Trigonal BiSb3S3Te3 from first principles

The starting structure is that of BiSb3Te6 (R3m), with half of the Te replaced by S in one ordered arrangement.

The geometry is from PBE+D3(BJ) (420 eV cutoff) under symmetry constraints. Single-point runs followed with r2SCAN+D4. Values from the machine-learned potential PET-OMat-S+D3(BJ) follow a separate relaxation.

Computing times, on virtual CPUs of a shared Intel Xeon (Granite Rapids) server
Method | k-points | One run
PBE+D3(BJ) | 7×7×7 | 4.4 min on 1 CPU
r2SCAN+D4 | 7×7×7 | 4.5 min on 1 CPU
PET-OMat-S+D3(BJ) | n/a | under 1 s on 1 CPU
One run is the wall time to compute the 10-atom cell from scratch, at fixed geometry with those k-points, plus any analysis of its bands, orbitals and charges, which differs between methods.

Spin-orbit coupling is left out of the properties listed below, though the crystal holds Bi and Te. The formation energy's elemental references include the S8 molecule.

The crystal is trigonal, R3m (No. 160, hexagonal axes), with a = 4.115 Å, c = 56.926 Å. Its sites are S 3a (0, 0, 0.3953), 3a (0, 0, 0.8918), 3a (0, 0, 0.1035); Sb 3a (0, 0, 0.3007), 3a (0, 0, 0.7060), 3a (0, 0, 0.2018); Te 3a (0, 0, 0.6028), 3a (0, 0, 0.0038), 3a (0, 0, 0.4998); Bi 3a (0, 0, 0.7944). Bi has 3 S at 2.75 and 3 Te at 3.24 Å.

Property | PBE+D3(BJ) | PET-OMat-S+D3(BJ) | r2SCAN+D4
Band gap (eV) | 0.32 | n/a | 0.44
Formation energy (eV/atom) | −0.222 | −0.215 | n/a
Volume per atom (Å³) | 27.83 | 28.22 | n/a
Bulk modulus (GPa) | n/a | 32 | n/a
Harmonic-mean electron mass (m_e) | 0.186 | n/a | 0.186

In PBE+D3(BJ) the gap is nearly direct; the conduction edge is mainly Sb p and Bi p.

At 0 K, PET-OMat-S+D3(BJ) finds no imaginary vibration in a supercell of 40 atoms.